Relaxed structures: ZrWO5

The Zr and W atoms of ZrWO5 were arranged in different patterns on the sites that they share. All patterns used one cell of 21 atoms with 6 of these sites, and the atoms and the lattice relaxed.

ZrWO5 (C2), Amm2 order, relaxed in PBE:
{"group": "C2", "cell": {"a": 3.863, "b": 13.68, "c": 3.86, "beta": 90.01}, "sites": [["O", "2a", 0, 0.3317, 0], ["O", "2a", 0, 0.7055, 0], ["O", "2a", 0, 0.986, 0], ["O", "2b", 0, 0.1208, 0.5], ["O", "2b", 0, 0.8498, 0.5], ["W", "2a", 0, 0.8567, 0], ["Zr", "2a", 0, 0.1495, 0]]}
